NiAu3InBi (P3m1)

NiAu3InBi was derived from NiCu3InBi (P3m1; itself made from Cu2In by substitution) by replacing Cu by Au.

How was it computed?
The geometry is from r2SCAN (VASP, 500 eV cutoff) under symmetry constraints. Single-point runs followed with the hybrid HSE06 (VASP). Values from PBEsol (GPAW) and the machine-learned potential PET-OMat-S follow a separate relaxation.

Computing times, on virtual CPUs of a shared Intel Xeon server
Method | k-points | One run
r2SCAN (VASP) | 10×10×6 | not given
r2SCAN (GPAW) | 10×10×6 | 3.3 min on 8 CPUs
PBEsol (GPAW) | 10×10×6 | 2.3 min on 4 CPUs
revTPSS (VASP) | 10×10×6 | not given
HSE06 (VASP) | 8×8×6 | not given
PET-OMat-S | n/a | under 1 s on 1 CPU
PBEsol+DMFT (w2dynamics) | 10×10×6 | not given
One run is the wall time to compute the 6-atom cell from scratch, at fixed geometry with those k-points, plus any analysis of its bands, orbitals and charges, which differs between methods. HSE06 (VASP) takes its exact exchange from every second k-point along each axis. DMFT's k-points and times are for primitive cells, which can have fewer atoms, and one run covers its bands and all the iterations of its loop.

A machine-learned potential finds that this structure, once disturbed, distorts and gains at least 52 meV per atom. The properties listed below are for a state with no moment on Ni. HSE06 tends to make a metal's bands too wide and its moments too large, so a GGA is often nearer to measurement. The density of states is a broadened average over interpolated bands, and can be 20% or more from the value at the Fermi level itself.

Where are the atoms?
The crystal is trigonal (P3m1). Its primitive cell in POSCAR format:
NiAu3InBi
1.0
4.4366 0 0
-2.2183 3.8422 0
0 0 7.0648
Ni Au In Bi
1 3 1 1
Direct
0 0 0.6028
0 0 0.9764
0.6667 0.3333 0.1267
0.3333 0.6667 0.805
0.6667 0.3333 0.6484
0.3333 0.6667 0.3407

What is known of its stability?
At 0 K, PET-OMat-S finds it unstable against strain. In r2SCAN it is unstable against its elements.

What does the calculation predict?
Property | Method and value
Formation energy (eV/atom) | r2SCAN gives 0.075, PBEsol gives 0.049, PET-OMat-S gives 0.041
Volume per atom (Å³) | r2SCAN gives 20.07, PBEsol gives 19.29, PET-OMat-S gives 20.13
Density of states at E_F (states/eV per atom) | r2SCAN gives 0.37, HSE06 gives 0.30, PBEsol gives 0.38

It has no band gap in r2SCAN. It has none in HSE06 either. Dynamical mean-field theory (PBEsol+DMFT in w2dynamics; U = 8.5 eV and J = 0.93 eV on Ni d) describes the paramagnet at 600 K. Such results depend on U and J. The paramagnet is a Fermi liquid. It has a mass enhancement of 1.2 and no large unscreened d moment.